Relaxed structures: TaRuFeAl

In TaRuFeAl, every Al atom was replaced by In or Tl. Each began in the structure of TaRuFeAl, and the atoms and the lattice relaxed within its symmetry.

TaRuFeAl (F-43m), relaxed in PBEsol (our DFT code):
{"group": "F-43m", "cell": {"a": 6.0}, "sites": [["Al", "4b", 0, 0, 0.5], ["Fe", "4c", 0.25, 0.25, 0.25], ["Ru", "4d", 0.25, 0.25, 0.75], ["Ta", "4a", 0, 0, 0]]}

TaRuFeAl (F-43m), relaxed in N12 (VASP):
{"group": "F-43m", "cell": {"a": 5.996}, "sites": [["Al", "4b", 0, 0, 0.5], ["Fe", "4c", 0.25, 0.25, 0.25], ["Ru", "4d", 0.25, 0.25, 0.75], ["Ta", "4a", 0, 0, 0]]}

TaRuFeAl (F-43m), relaxed in optB88-vdW (VASP):
{"group": "F-43m", "cell": {"a": 6.057}, "sites": [["Al", "4b", 0, 0, 0.5], ["Fe", "4c", 0.25, 0.25, 0.25], ["Ru", "4d", 0.25, 0.25, 0.75], ["Ta", "4a", 0, 0, 0]]}

TaRuFeAl (F-43m), relaxed in r2SCAN+rVV10 (VASP):
{"group": "F-43m", "cell": {"a": 6.017}, "sites": [["Al", "4b", 0, 0, 0.5], ["Fe", "4c", 0.25, 0.25, 0.25], ["Ru", "4d", 0.25, 0.25, 0.75], ["Ta", "4a", 0, 0, 0]]}

TaRuFeAl (F-43m), relaxed in HISS (our DFT code):
{"group": "F-43m", "cell": {"a": 5.996}, "sites": [["Al", "4b", 0, 0, 0.5], ["Fe", "4c", 0.25, 0.25, 0.25], ["Ru", "4d", 0.25, 0.25, 0.75], ["Ta", "4a", 0, 0, 0]]}

TaRuFeAl (F-43m), relaxed in HSE06 (our DFT code):
{"group": "F-43m", "cell": {"a": 6.011}, "sites": [["Al", "4b", 0, 0, 0.5], ["Fe", "4c", 0.25, 0.25, 0.25], ["Ru", "4d", 0.25, 0.25, 0.75], ["Ta", "4a", 0, 0, 0]]}

TaRuFeIn (F-43m), relaxed in PBEsol (our DFT code):
{"group": "F-43m", "cell": {"a": 6.189}, "sites": [["Fe", "4c", 0.25, 0.25, 0.25], ["In", "4b", 0, 0, 0.5], ["Ru", "4d", 0.25, 0.25, 0.75], ["Ta", "4a", 0, 0, 0]]}

TaRuFeIn (F-43m), relaxed in N12 (VASP):
{"group": "F-43m", "cell": {"a": 6.193}, "sites": [["Fe", "4c", 0.25, 0.25, 0.25], ["In", "4b", 0, 0, 0.5], ["Ru", "4d", 0.25, 0.25, 0.75], ["Ta", "4a", 0, 0, 0]]}

TaRuFeIn (F-43m), relaxed in r2SCAN+rVV10 (VASP):
{"group": "F-43m", "cell": {"a": 6.213}, "sites": [["Fe", "4c", 0.25, 0.25, 0.25], ["In", "4b", 0, 0, 0.5], ["Ru", "4d", 0.25, 0.25, 0.75], ["Ta", "4a", 0, 0, 0]]}

TaRuFeIn (F-43m), relaxed in HISS (our DFT code):
{"group": "F-43m", "cell": {"a": 6.193}, "sites": [["Fe", "4c", 0.25, 0.25, 0.25], ["In", "4b", 0, 0, 0.5], ["Ru", "4d", 0.25, 0.25, 0.75], ["Ta", "4a", 0, 0, 0]]}

TaRuFeIn (F-43m), relaxed in HSE06 (our DFT code):
{"group": "F-43m", "cell": {"a": 6.21}, "sites": [["Fe", "4c", 0.25, 0.25, 0.25], ["In", "4b", 0, 0, 0.5], ["Ru", "4d", 0.25, 0.25, 0.75], ["Ta", "4a", 0, 0, 0]]}

TaRuFeTl (F-43m), relaxed in PBEsol (our DFT code):
{"group": "F-43m", "cell": {"a": 6.241}, "sites": [["Fe", "4c", 0.25, 0.25, 0.25], ["Ru", "4d", 0.25, 0.25, 0.75], ["Ta", "4a", 0, 0, 0], ["Tl", "4b", 0, 0, 0.5]]}

TaRuFeTl (F-43m), relaxed in N12 (VASP):
{"group": "F-43m", "cell": {"a": 6.253}, "sites": [["Fe", "4c", 0.25, 0.25, 0.25], ["Ru", "4d", 0.25, 0.25, 0.75], ["Ta", "4a", 0, 0, 0], ["Tl", "4b", 0, 0, 0.5]]}

TaRuFeTl (F-43m), relaxed in optB88-vdW (VASP):
{"group": "F-43m", "cell": {"a": 6.318}, "sites": [["Fe", "4c", 0.25, 0.25, 0.25], ["Ru", "4d", 0.25, 0.25, 0.75], ["Ta", "4a", 0, 0, 0], ["Tl", "4b", 0, 0, 0.5]]}

TaRuFeTl (F-43m), relaxed in r2SCAN+rVV10 (VASP):
{"group": "F-43m", "cell": {"a": 6.265}, "sites": [["Fe", "4c", 0.25, 0.25, 0.25], ["Ru", "4d", 0.25, 0.25, 0.75], ["Ta", "4a", 0, 0, 0], ["Tl", "4b", 0, 0, 0.5]]}

TaRuFeTl (F-43m), relaxed in HISS (our DFT code):
{"group": "F-43m", "cell": {"a": 6.246}, "sites": [["Fe", "4c", 0.25, 0.25, 0.25], ["Ru", "4d", 0.25, 0.25, 0.75], ["Ta", "4a", 0, 0, 0], ["Tl", "4b", 0, 0, 0.5]]}

TaRuFeTl (F-43m), relaxed in HSE06 (our DFT code):
{"group": "F-43m", "cell": {"a": 6.262}, "sites": [["Fe", "4c", 0.25, 0.25, 0.25], ["Ru", "4d", 0.25, 0.25, 0.75], ["Ta", "4a", 0, 0, 0], ["Tl", "4b", 0, 0, 0.5]]}

TaRuFeIn (F-43m), held on the lattice of TaRuFeAl, spin-polarized, relaxed in r2SCAN (our DFT code):
{"group": "F-43m", "cell": {"a": 6.023}, "sites": [["Fe", "4c", 0.25, 0.25, 0.25], ["In", "4b", 0, 0, 0.5], ["Ru", "4d", 0.25, 0.25, 0.75], ["Ta", "4a", 0, 0, 0]]}

TaRuFeIn (F-43m), held on the lattice of TaRuFeAl, spin-polarized, relaxed in PBEsol (our DFT code):
{"group": "F-43m", "cell": {"a": 6.0}, "sites": [["Fe", "4c", 0.25, 0.25, 0.25], ["In", "4b", 0, 0, 0.5], ["Ru", "4d", 0.25, 0.25, 0.75], ["Ta", "4a", 0, 0, 0]]}

TaRuFeIn (F-43m), held on the lattice of TaRuFeAl, spin-polarized, relaxed in N12 (VASP):
{"group": "F-43m", "cell": {"a": 5.996}, "sites": [["Fe", "4c", 0.25, 0.25, 0.25], ["In", "4b", 0, 0, 0.5], ["Ru", "4d", 0.25, 0.25, 0.75], ["Ta", "4a", 0, 0, 0]]}

TaRuFeIn (F-43m), held on the lattice of TaRuFeAl, spin-polarized, relaxed in r2SCAN+rVV10 (VASP):
{"group": "F-43m", "cell": {"a": 6.016}, "sites": [["Fe", "4c", 0.25, 0.25, 0.25], ["In", "4b", 0, 0, 0.5], ["Ru", "4d", 0.25, 0.25, 0.75], ["Ta", "4a", 0, 0, 0]]}
